Relaxed structures: PbTiO3

Biaxial strain was applied to PbTiO3 in the (110) plane. Positive strain is tensile. The atoms and the rest of the lattice relaxed, so that the only stress is the imposed one.

PbTiO3 (P4mm), -1% biaxial strain in the (110) plane, relaxed in r2SCAN (our DFT code):
{"group": "Cmm2", "cell": {"a": 5.379, "b": 5.46, "c": 4.441}, "sites": [["O", "2b", 0, 0.5, 0.8698], ["O", "4c", 0.25, 0.25, 0.3755], ["Pb", "2a", 0, 0, 0.0213], ["Ti", "2b", 0, 0.5, 0.4767]]}

PbTiO3 (P4mm), -1% biaxial strain in the (110) plane, relaxed in PBEsol (our DFT code):
{"group": "Cmm2", "cell": {"a": 5.404, "b": 5.489, "c": 4.222}, "sites": [["O", "2b", 0, 0.5, 0.8858], ["O", "4c", 0.25, 0.25, 0.3813], ["Pb", "2a", 0, 0, 0.0035], ["Ti", "2b", 0, 0.5, 0.467]]}

PbTiO3 (P4mm), -1% biaxial strain in the (110) plane, relaxed in LDA (GPAW) (doubtful: it relaxed to a cell whose proportions differ from the given one's by over 8%):
{"group": "Cmm2", "cell": {"a": 5.4, "b": 5.489, "c": 4.026}, "sites": [["O", "2b", 0, 0.5, 0.9001], ["O", "4c", 0.25, 0.25, 0.3857], ["Pb", "2a", 0, 0, 0.9905], ["Ti", "2b", 0, 0.5, 0.4568]]}

PbTiO3 (P4mm), +1% biaxial strain in the (110) plane, relaxed in r2SCAN (our DFT code):
{"group": "Cmm2", "cell": {"a": 5.409, "b": 5.488, "c": 4.531}, "sites": [["O", "2b", 0, 0.5, 0.1384], ["O", "4c", 0.25, 0.25, 0.6261], ["Pb", "2a", 0, 0, 0.9691], ["Ti", "2b", 0, 0.5, 0.5216]]}

PbTiO3 (P4mm), +1% biaxial strain in the (110) plane, relaxed in PBEsol (our DFT code):
{"group": "Cmm2", "cell": {"a": 5.43, "b": 5.513, "c": 4.307}, "sites": [["O", "2b", 0, 0.5, 0.1225], ["O", "4c", 0.25, 0.25, 0.6214], ["Pb", "2a", 0, 0, 0.9858], ["Ti", "2b", 0, 0.5, 0.53]]}

PbTiO3 (P4mm), +1% biaxial strain in the (110) plane, relaxed in LDA (GPAW) (doubtful: it relaxed to a cell whose proportions differ from the given one's by over 8%):
{"group": "Cmm2", "cell": {"a": 5.423, "b": 5.509, "c": 4.107}, "sites": [["O", "2b", 0, 0.5, 0.1079], ["O", "4c", 0.25, 0.25, 0.6182], ["Pb", "2a", 0, 0, 0.9982], ["Ti", "2b", 0, 0.5, 0.5388]]}

PbTiO3 (P4mm), +2% biaxial strain in the (110) plane, relaxed in r2SCAN (our DFT code) (doubtful: two programs disagree under PBEsol):
{"group": "Cmm2", "cell": {"a": 5.387, "b": 5.542, "c": 4.576}, "sites": [["O", "2b", 0, 0.5, 0.1425], ["O", "4c", 0.25, 0.25, 0.6267], ["Pb", "2a", 0, 0, 0.9642], ["Ti", "2b", 0, 0.5, 0.521]]}

PbTiO3 (P4mm), +2% biaxial strain in the (110) plane, relaxed in LDA (GPAW) (doubtful: it relaxed to a cell whose proportions differ from the given one's by over 8%):
{"group": "Cmm2", "cell": {"a": 5.393, "b": 5.564, "c": 4.148}, "sites": [["O", "2b", 0, 0.5, 0.112], ["O", "4c", 0.25, 0.25, 0.6198], ["Pb", "2a", 0, 0, 0.9927], ["Ti", "2b", 0, 0.5, 0.5369]]}

PbTiO3 (P4mm), +2% biaxial strain in the (110) plane, other dimensions held, relaxed in r2SCAN (our DFT code):
{"group": "Cmm2", "cell": {"a": 5.433, "b": 5.542, "c": 4.576}, "sites": [["O", "2b", 0, 0.5, 0.1437], ["O", "4c", 0.25, 0.25, 0.6268], ["Pb", "2a", 0, 0, 0.9621], ["Ti", "2b", 0, 0.5, 0.5216]]}

PbTiO3 (P4mm), +2% biaxial strain in the (110) plane, other dimensions held, relaxed in PBEsol (our DFT code):
{"group": "Cmm2", "cell": {"a": 5.458, "b": 5.567, "c": 4.35}, "sites": [["O", "2b", 0, 0.5, 0.1281], ["O", "4c", 0.25, 0.25, 0.6228], ["Pb", "2a", 0, 0, 0.978], ["Ti", "2b", 0, 0.5, 0.5294]]}

PbTiO3 (P4mm), +2% biaxial strain in the (110) plane, other dimensions held, relaxed in LDA (GPAW) (doubtful: it relaxed to a cell whose proportions differ from the given one's by over 8%):
{"group": "Cmm2", "cell": {"a": 5.455, "b": 5.564, "c": 4.148}, "sites": [["O", "2b", 0, 0.5, 0.1136], ["O", "4c", 0.25, 0.25, 0.6202], ["Pb", "2a", 0, 0, 0.9896], ["Ti", "2b", 0, 0.5, 0.5376]]}
